Relaxed structures: Hf2Zr3N4

Hydrostatic pressure was applied to Hf2Zr3N4. The atoms and the lattice relaxed at each pressure.

Hf2Zr3N4 (P-3m1), relaxed in TM (VASP):
{"group": "P-3m1", "cell": {"a": 3.215, "c": 13.18}, "sites": [["Hf", "2d", "1/3", "2/3", 0.2014], ["N", "2c", 0, 0, 0.2955], ["N", "2d", "1/3", "2/3", 0.8954], ["Zr", "1a", 0, 0, 0], ["Zr", "2d", "1/3", "2/3", 0.6002]]}

Hf2Zr3N4 (P-3m1), at 3 GPa, relaxed in r2SCAN (VASP):
{"group": "P-3m1", "cell": {"a": 3.207, "c": 13.156}, "sites": [["Hf", "2d", "1/3", "2/3", 0.2014], ["N", "2c", 0, 0, 0.2947], ["N", "2d", "1/3", "2/3", 0.8949], ["Zr", "1a", 0, 0, 0], ["Zr", "2d", "1/3", "2/3", 0.5991]]}

Hf2Zr3N4 (P-3m1), at 3 GPa, relaxed in PBEsol (VASP):
{"group": "P-3m1", "cell": {"a": 3.187, "c": 13.046}, "sites": [["Hf", "2d", "1/3", "2/3", 0.2017], ["N", "2c", 0, 0, 0.297], ["N", "2d", "1/3", "2/3", 0.8957], ["Zr", "1a", 0, 0, 0], ["Zr", "2d", "1/3", "2/3", 0.6002]]}

Hf2Zr3N4 (P-3m1), at 3 GPa, relaxed in TM (VASP):
{"group": "P-3m1", "cell": {"a": 3.202, "c": 13.121}, "sites": [["Hf", "2d", "1/3", "2/3", 0.2016], ["N", "2c", 0, 0, 0.296], ["N", "2d", "1/3", "2/3", 0.8953], ["Zr", "1a", 0, 0, 0], ["Zr", "2d", "1/3", "2/3", 0.5997]]}

Hf2Zr3N4 (P-3m1), at 6 GPa, relaxed in r2SCAN (VASP):
{"group": "P-3m1", "cell": {"a": 3.194, "c": 13.102}, "sites": [["Hf", "2d", "1/3", "2/3", 0.2016], ["N", "2c", 0, 0, 0.2952], ["N", "2d", "1/3", "2/3", 0.8948], ["Zr", "1a", 0, 0, 0], ["Zr", "2d", "1/3", "2/3", 0.5987]]}

Hf2Zr3N4 (P-3m1), at 6 GPa, relaxed in PBEsol (VASP):
{"group": "P-3m1", "cell": {"a": 3.174, "c": 12.991}, "sites": [["Hf", "2d", "1/3", "2/3", 0.2019], ["N", "2c", 0, 0, 0.2975], ["N", "2d", "1/3", "2/3", 0.8956], ["Zr", "1a", 0, 0, 0], ["Zr", "2d", "1/3", "2/3", 0.5997]]}

Hf2Zr3N4 (P-3m1), at 6 GPa, relaxed in TM (VASP):
{"group": "P-3m1", "cell": {"a": 3.189, "c": 13.066}, "sites": [["Hf", "2d", "1/3", "2/3", 0.2018], ["N", "2c", 0, 0, 0.2965], ["N", "2d", "1/3", "2/3", 0.8952], ["Zr", "1a", 0, 0, 0], ["Zr", "2d", "1/3", "2/3", 0.5992]]}

Hf2Zr3N4 (P-3m1), at 12 GPa, relaxed in r2SCAN (VASP):
{"group": "P-3m1", "cell": {"a": 3.17, "c": 13.001}, "sites": [["Hf", "2d", "1/3", "2/3", 0.2019], ["N", "2c", 0, 0, 0.296], ["N", "2d", "1/3", "2/3", 0.8947], ["Zr", "1a", 0, 0, 0], ["Zr", "2d", "1/3", "2/3", 0.5979]]}

Hf2Zr3N4 (P-3m1), at 12 GPa, relaxed in PBEsol (VASP):
{"group": "P-3m1", "cell": {"a": 3.151, "c": 12.89}, "sites": [["Hf", "2d", "1/3", "2/3", 0.2023], ["N", "2c", 0, 0, 0.2983], ["N", "2d", "1/3", "2/3", 0.8955], ["Zr", "1a", 0, 0, 0], ["Zr", "2d", "1/3", "2/3", 0.5988]]}

Hf2Zr3N4 (P-3m1), at 12 GPa, relaxed in TM (VASP):
{"group": "P-3m1", "cell": {"a": 3.164, "c": 12.965}, "sites": [["Hf", "2d", "1/3", "2/3", 0.2022], ["N", "2c", 0, 0, 0.2973], ["N", "2d", "1/3", "2/3", 0.8951], ["Zr", "1a", 0, 0, 0], ["Zr", "2d", "1/3", "2/3", 0.5984]]}
